Relaxed structures: CoAgAl3

In CoAgAl3, one Al atom in 27 (9-fold site) was replaced by Si or Fe. All runs used one cell of 45 atoms, in which the atoms and the lattice relaxed.

CoAgAl3 (P3m1), relaxed in PBEsol:
{"group": "P3m1", "cell": {"a": 4.139, "c": 5.094}, "sites": [["Ag", "1b", "1/3", "2/3", 0.1653], ["Al", "1a", 0, 0, 0.9246], ["Al", "1b", "1/3", "2/3", 0.6652], ["Al", "1c", "2/3", "1/3", 0.3828], ["Co", "1c", "2/3", "1/3", 0.8621]]}

Si substituting for Al (9-fold site) in CoAgAl3 (P3m1), 1 in 27, relaxed in PBEsol:
{"group": "R3m", "cell": {"a": 12.378, "c": 15.318}, "sites": [["Ag", "9b", 0.2194, 0.1097, 0.0562], ["Ag", "9b", 0.2214, 0.4429, 0.0552], ["Ag", "9b", 0.2217, 0.1108, 0.7217], ["Al", "3a", 0, 0, 0.3091], ["Al", "3a", 0, 0, 0.6407], ["Al", "9b", 0.11, 0.555, 0.4601], ["Al", "9b", 0.1104, 0.5552, 0.7963], ["Al", "9b", 0.111, 0.2221, 0.4606], ["Al", "9b", 0.2215, 0.4431, 0.5545], ["Al", "9b", 0.222, 0.111, 0.2224], ["Al", "9b", 0.222, 0.444, 0.222], ["Al", "18c", 0.0002, 0.3323, 0.9754], ["Co", "9b", 0.1065, 0.2129, 0.9538], ["Co", "9b", 0.1104, 0.5552, 0.2867], ["Co", "9b", 0.111, 0.5555, 0.9549], ["Si", "3a", 0, 0, 0.9644]]}

Si substituting for Al (9-fold site) in CoAgAl3 (P3m1), 1 in 27, relaxed in HSE06:
{"group": "R3m", "cell": {"a": 12.374, "c": 15.377}, "sites": [["Ag", "9b", 0.2194, 0.1097, 0.0564], ["Ag", "9b", 0.2211, 0.4421, 0.0552], ["Ag", "9b", 0.2214, 0.1107, 0.7217], ["Al", "3a", 0, 0, 0.3082], ["Al", "3a", 0, 0, 0.6391], ["Al", "9b", 0.11, 0.555, 0.461], ["Al", "9b", 0.1104, 0.5552, 0.7978], ["Al", "9b", 0.1111, 0.5555, 0.1281], ["Al", "9b", 0.2217, 0.1109, 0.2231], ["Al", "9b", 0.2218, 0.4435, 0.5551], ["Al", "9b", 0.2221, 0.4442, 0.2225], ["Al", "18c", 0.0001, 0.3325, 0.9739], ["Co", "9b", 0.1061, 0.2122, 0.9534], ["Co", "9b", 0.1101, 0.5551, 0.2863], ["Co", "9b", 0.1111, 0.5555, 0.9549], ["Si", "3a", 0, 0, 0.9633]]}

Fe substituting for Al (9-fold site) in CoAgAl3 (P3m1), 1 in 27, spin-polarized, relaxed in PBEsol:
{"group": "R3m", "cell": {"a": 12.395, "c": 15.293}, "sites": [["Ag", "9b", 0.2208, 0.4416, 0.7223], ["Ag", "9b", 0.2218, 0.4435, 0.0551], ["Ag", "9b", 0.2218, 0.1109, 0.7217], ["Al", "3a", 0, 0, 0.3088], ["Al", "3a", 0, 0, 0.6409], ["Al", "9b", 0.109, 0.5545, 0.128], ["Al", "9b", 0.1095, 0.2191, 0.127], ["Al", "9b", 0.1106, 0.5553, 0.4601], ["Al", "9b", 0.2148, 0.1074, 0.8893], ["Al", "9b", 0.222, 0.444, 0.8887], ["Al", "9b", 0.2222, 0.4443, 0.2212], ["Al", "18c", 0.0005, 0.3338, 0.6403], ["Co", "9b", 0.1084, 0.2169, 0.9542], ["Co", "9b", 0.111, 0.2221, 0.6202], ["Co", "9b", 0.1111, 0.2221, 0.2871], ["Fe", "3a", 0, 0, 0.9839]]}
